Monoclinic Pb4GeSn3 from first principles

This crystal was modelled from Si4GeSn3 (Cm; itself made from Si by substitution) by replacing Si by Pb.

The geometry is from PBEsol (420 eV cutoff) under symmetry constraints. Values from the machine-learned potential PET-OMat-S and r2SCAN follow a separate relaxation.

Computing times, on virtual CPUs of a shared Intel Xeon (Granite Rapids) server
Method | k-points | One run
PBEsol | 8×8×5 | 2.9 min on 4 CPUs
r2SCAN | 8×8×5 | 1.9 min on 4 CPUs
PET-OMat-S | n/a | under 1 s on 1 CPU
One run is the wall time to compute the 8-atom cell from scratch, at fixed geometry with those k-points, plus any analysis of its bands, orbitals and charges, which differs between methods.

The density of states is a broadened average over interpolated bands, and can be 20% or more from the value at the Fermi level itself.

Method | Formation energy (eV/atom) | Volume per atom (Å³) | Density of states at E_F (states/eV per atom)
PBEsol | 0.208 | 36.34 | 0.18
PET-OMat-S | 0.185 | 38.28 | n/a
r2SCAN | 0.143 | 36.85 | 0.15

It has no band gap in PBEsol, and the states at the Fermi level are mainly Pb p and Sn p.

At 0 K, PET-OMat-S finds a vibration that is very soft or unstable. In PBEsol it is unstable against its elements.

The crystal is monoclinic (Cm). Its primitive cell in fractional coordinates:
a, b, c = 8.119, 8.119, 8.162 Å; α, β, γ = 99.11°, 99.11°, 33.23°
Pb 0.1998 0.1998 0.0631
Pb 0.1206 0.1206 0.3701
Pb 0.8717 0.8717 0.6181
Pb 0.4382 0.4382 0.8307
Ge 0.3785 0.3785 0.131
Sn 0.6826 0.6826 0.5655
Sn 0.6278 0.6278 0.8776
Sn 0.9308 0.9308 0.294